Relaxed structures: PdNiGe2

A uniaxial stress strained PdNiGe2 along [100]. Positive strain is tensile. Indices refer to the conventional cell of the ordered crystal (Pmn21). The atoms and the rest of the lattice relaxed, so that the only stress is the imposed one.

PdNiGe2 (Pmn21), -0.5% uniaxial strain along [100], relaxed in PBEsol (VASP):
{"group": "Pmn2_1", "cell": {"a": 3.466, "b": 5.594, "c": 6.002}, "sites": [["Ge", "2a", 0, 0.4255, 0.0856], ["Ge", "2a", 0, 0.9433, 0.4178], ["Ni", "2a", 0, 0.7525, 0.8101], ["Pd", "2a", 0, 0.2611, 0.6865]]}

PdNiGe2 (Pmn21), +0.5% uniaxial strain along [100], relaxed in PBEsol (VASP):
{"group": "Pmn2_1", "cell": {"a": 3.501, "b": 5.562, "c": 5.983}, "sites": [["Ge", "2a", 0, 0.4256, 0.0873], ["Ge", "2a", 0, 0.9429, 0.4159], ["Ni", "2a", 0, 0.753, 0.8101], ["Pd", "2a", 0, 0.2612, 0.6867]]}

PdNiGe2 (Pmn21), +1% uniaxial strain along [100], relaxed in PBEsol (VASP):
{"group": "Pmn2_1", "cell": {"a": 3.519, "b": 5.547, "c": 5.972}, "sites": [["Ge", "2a", 0, 0.4255, 0.0883], ["Ge", "2a", 0, 0.9427, 0.415], ["Ni", "2a", 0, 0.7532, 0.8101], ["Pd", "2a", 0, 0.2613, 0.6867]]}

PdNiGe2 (Pmn21), +1% uniaxial strain along [100], other dimensions held, relaxed in PBEsol (VASP):
{"group": "Pmn2_1", "cell": {"a": 3.519, "b": 5.578, "c": 5.992}, "sites": [["Ge", "2a", 0, 0.4263, 0.0877], ["Ge", "2a", 0, 0.9434, 0.4155], ["Ni", "2a", 0, 0.7525, 0.8097], ["Pd", "2a", 0, 0.2608, 0.6871]]}
